Relaxed structures: Al3GaN2As2

In Al3GaN2As2, a fraction x of the As atoms was replaced by P. Every composition used one cell of 8 atoms with 2 of these sites, and the atoms and the lattice relaxed.

Al3GaN2As2 (Cmm2), relaxed in N12 (VASP):
{"group": "Cmm2", "cell": {"a": 6.811, "b": 7.161, "c": 5.022}, "sites": [["Al", "2b", 0, 0.5, 0.9177], ["Al", "4c", 0.25, 0.25, 0.5679], ["As", "4d", 0.2426, 0.5, 0.2589], ["Ga", "2a", 0, 0, 0.9389], ["N", "4e", 0, 0.2578, 0.745]]}

Al3GaN2As2 (Cmm2), relaxed in HISS (our DFT code):
{"group": "Cmm2", "cell": {"a": 7.056, "b": 7.128, "c": 4.963}, "sites": [["Al", "2b", 0, 0.5, 0.9323], ["Al", "4c", 0.25, 0.25, 0.5625], ["As", "4d", 0.245, 0.5, 0.2517], ["Ga", "2a", 0, 0, 0.9524], ["N", "4e", 0, 0.2563, 0.7434]]}

Al3GaN2AsP (Cm), relaxed in r2SCAN (our DFT code):
{"group": "Cm", "cell": {"a": 7.007, "b": 7.097, "c": 4.955, "beta": 90.1}, "sites": [["Al", "2a", 0.4968, 0, 0.063], ["Al", "4b", 0.2499, 0.2467, 0.4422], ["As", "2a", 0.245, 0.5, 0.7477], ["Ga", "2a", 0.004, 0, 0.043], ["N", "4b", 0.4998, 0.243, 0.257], ["P", "2a", 0.2549, 0, 0.7478]]}

Al3GaN2AsP (Cm), relaxed in PBEsol (our DFT code):
{"group": "Cm", "cell": {"a": 6.979, "b": 7.08, "c": 4.971, "beta": 90.13}, "sites": [["Al", "2a", 0.4963, 0, 0.0662], ["Al", "4b", 0.2499, 0.2461, 0.4402], ["As", "2a", 0.2444, 0.5, 0.7476], ["Ga", "2a", 0.0046, 0, 0.0456], ["N", "4b", 0.4998, 0.2439, 0.2564], ["P", "2a", 0.2555, 0, 0.7475]]}

Al3GaN2AsP (Cm), relaxed in N12 (VASP):
{"group": "Cm", "cell": {"a": 6.884, "b": 7.034, "c": 4.916, "beta": 90.15}, "sites": [["Al", "2a", 0.4954, 0, 0.0713], ["Al", "4b", 0.2499, 0.2452, 0.4384], ["As", "2a", 0.243, 0.5, 0.7457], ["Ga", "2a", 0.0052, 0, 0.0474], ["N", "4b", 0.4998, 0.2436, 0.2567], ["P", "2a", 0.2569, 0, 0.7455]]}

Al3GaN2AsP (Cm), relaxed in HSE06 (our DFT code):
{"group": "Cm", "cell": {"a": 7.019, "b": 7.095, "c": 4.942, "beta": 90.1}, "sites": [["Al", "2a", 0.4969, 0, 0.0635], ["Al", "4b", 0.2499, 0.2467, 0.4416], ["As", "2a", 0.245, 0.5, 0.7478], ["Ga", "2a", 0.0038, 0, 0.0439], ["N", "4b", 0.4998, 0.2435, 0.2568], ["P", "2a", 0.255, 0, 0.7478]]}

Al3GaN2AsP (Cm), relaxed in HISS (our DFT code):
{"group": "Cm", "cell": {"a": 6.99, "b": 7.051, "c": 4.922, "beta": 90.09}, "sites": [["Al", "2a", 0.497, 0, 0.0621], ["Al", "4b", 0.2499, 0.2469, 0.4422], ["As", "2a", 0.2457, 0.5, 0.7487], ["Ga", "2a", 0.0038, 0, 0.0437], ["N", "4b", 0.4998, 0.2441, 0.2563], ["P", "2a", 0.2543, 0, 0.7486]]}

Al3GaN2P2 (Cmm2), relaxed in N12 (VASP):
{"group": "Cmm2", "cell": {"a": 6.875, "b": 6.952, "c": 4.837}, "sites": [["Al", "2b", 0, 0.5, 0.9373], ["Al", "4c", 0.25, 0.25, 0.5559], ["Ga", "2a", 0, 0, 0.9598], ["N", "4e", 0, 0.2559, 0.7428], ["P", "4d", 0.2441, 0.5, 0.2527]]}

Al3GaN2P2 (Cmm2), relaxed in HISS (our DFT code):
{"group": "Cmm2", "cell": {"a": 6.925, "b": 6.977, "c": 4.881}, "sites": [["Al", "2b", 0, 0.5, 0.9427], ["Al", "4c", 0.25, 0.25, 0.5534], ["Ga", "2a", 0, 0, 0.9604], ["N", "4e", 0, 0.2555, 0.7439], ["P", "4d", 0.2461, 0.5, 0.2511]]}
